Relaxed structures: In3AlSb2As2

Biaxial strain was applied to In3AlSb2As2 in the (100) plane. Positive strain is tensile. Indices refer to the conventional cell of the ordered crystal (C2). On the tetragonal axes of the simpler crystal in which Al and In aren't told apart, (100) is of the type {001}. The atoms and the rest of the lattice relaxed, so that the only stress is the imposed one.

In3AlSb2As2 (C2), -1.6% biaxial strain in the (100) plane, relaxed in r2SCAN (VASP):
{"group": "C2", "cell": {"a": 13.981, "b": 6.136, "c": 6.128, "beta": 115.55}, "sites": [["Al", "2a", 0, 0.0266, 0], ["As", "4c", 0.1201, 0.2386, 0.8821], ["In", "2b", 0, 0.4766, 0.5], ["In", "4c", 0.2499, 0.9974, 0.7725], ["Sb", "4c", 0.1204, 0.7624, 0.3584]]}

In3AlSb2As2 (C2), -1.6% biaxial strain in the (100) plane, relaxed in PBEsol (GPAW):
{"group": "C2", "cell": {"a": 13.91, "b": 6.098, "c": 6.091, "beta": 115.59}, "sites": [["Al", "2a", 0, 0.0258, 0], ["As", "4c", 0.1206, 0.2395, 0.8815], ["In", "2b", 0, 0.4773, 0.5], ["In", "4c", 0.2499, 0.9974, 0.7718], ["Sb", "4c", 0.1205, 0.7616, 0.3591]]}

In3AlSb2As2 (C2), -0.8% biaxial strain in the (100) plane, relaxed in r2SCAN (VASP):
{"group": "C2", "cell": {"a": 13.911, "b": 6.186, "c": 6.178, "beta": 115.92}, "sites": [["Al", "2a", 0, 0.0264, 0], ["As", "4c", 0.12, 0.2387, 0.882], ["In", "2b", 0, 0.4768, 0.5], ["In", "4c", 0.2499, 0.9974, 0.7724], ["Sb", "4c", 0.1204, 0.7623, 0.3584]]}

In3AlSb2As2 (C2), -0.8% biaxial strain in the (100) plane, relaxed in PBEsol (GPAW):
{"group": "C2", "cell": {"a": 13.836, "b": 6.147, "c": 6.141, "beta": 115.97}, "sites": [["Al", "2a", 0, 0.0256, 0], ["As", "4c", 0.1205, 0.2395, 0.8813], ["In", "2b", 0, 0.4775, 0.5], ["In", "4c", 0.2499, 0.9975, 0.7717], ["Sb", "4c", 0.1205, 0.7615, 0.3591]]}

In3AlSb2As2 (C2), +0.8% biaxial strain in the (100) plane, relaxed in r2SCAN (VASP):
{"group": "C2", "cell": {"a": 13.768, "b": 6.286, "c": 6.278, "beta": 116.68}, "sites": [["Al", "2a", 0, 0.0261, 0], ["As", "4c", 0.1199, 0.2388, 0.8818], ["In", "2b", 0, 0.4772, 0.5], ["In", "4c", 0.2499, 0.9975, 0.7721], ["Sb", "4c", 0.1203, 0.7621, 0.3585]]}

In3AlSb2As2 (C2), +0.8% biaxial strain in the (100) plane, relaxed in PBEsol (GPAW):
{"group": "C2", "cell": {"a": 13.687, "b": 6.246, "c": 6.24, "beta": 116.75}, "sites": [["Al", "2a", 0, 0.0252, 0], ["As", "4c", 0.1204, 0.2397, 0.881], ["In", "2b", 0, 0.4779, 0.5], ["In", "4c", 0.2499, 0.9975, 0.7715], ["Sb", "4c", 0.1204, 0.7613, 0.3592]]}

In3AlSb2As2 (C2), +1.6% biaxial strain in the (100) plane, relaxed in r2SCAN (VASP):
{"group": "C2", "cell": {"a": 13.697, "b": 6.336, "c": 6.327, "beta": 117.07}, "sites": [["Al", "2a", 0, 0.026, 0], ["As", "4c", 0.1199, 0.2388, 0.8816], ["In", "2b", 0, 0.4774, 0.5], ["In", "4c", 0.2499, 0.9974, 0.772], ["Sb", "4c", 0.1203, 0.762, 0.3584]]}

In3AlSb2As2 (C2), +1.6% biaxial strain in the (100) plane, relaxed in PBEsol (GPAW):
{"group": "C2", "cell": {"a": 13.619, "b": 6.296, "c": 6.289, "beta": 117.16}, "sites": [["Al", "2a", 0, 0.0253, 0], ["As", "4c", 0.1204, 0.2396, 0.8809], ["In", "2b", 0, 0.4782, 0.5], ["In", "4c", 0.2499, 0.9976, 0.7715], ["Sb", "4c", 0.1204, 0.7611, 0.3592]]}

In3AlSb2As2 (C2), +1.6% biaxial strain in the (100) plane, other dimensions held, relaxed in r2SCAN (VASP):
{"group": "C2", "cell": {"a": 13.884, "b": 6.336, "c": 6.327, "beta": 116.66}, "sites": [["Al", "2a", 0, 0.0261, 0], ["As", "4c", 0.12, 0.2387, 0.8818], ["In", "2b", 0, 0.4774, 0.5], ["In", "4c", 0.2499, 0.9974, 0.7719], ["Sb", "4c", 0.1204, 0.7621, 0.3585]]}

In3AlSb2As2 (C2), +1.6% biaxial strain in the (100) plane, other dimensions held, relaxed in PBEsol (GPAW):
{"group": "C2", "cell": {"a": 13.805, "b": 6.296, "c": 6.289, "beta": 116.71}, "sites": [["Al", "2a", 0, 0.0252, 0], ["As", "4c", 0.1205, 0.2396, 0.8811], ["In", "2b", 0, 0.478, 0.5], ["In", "4c", 0.2499, 0.9976, 0.7714], ["Sb", "4c", 0.1205, 0.7611, 0.3593]]}
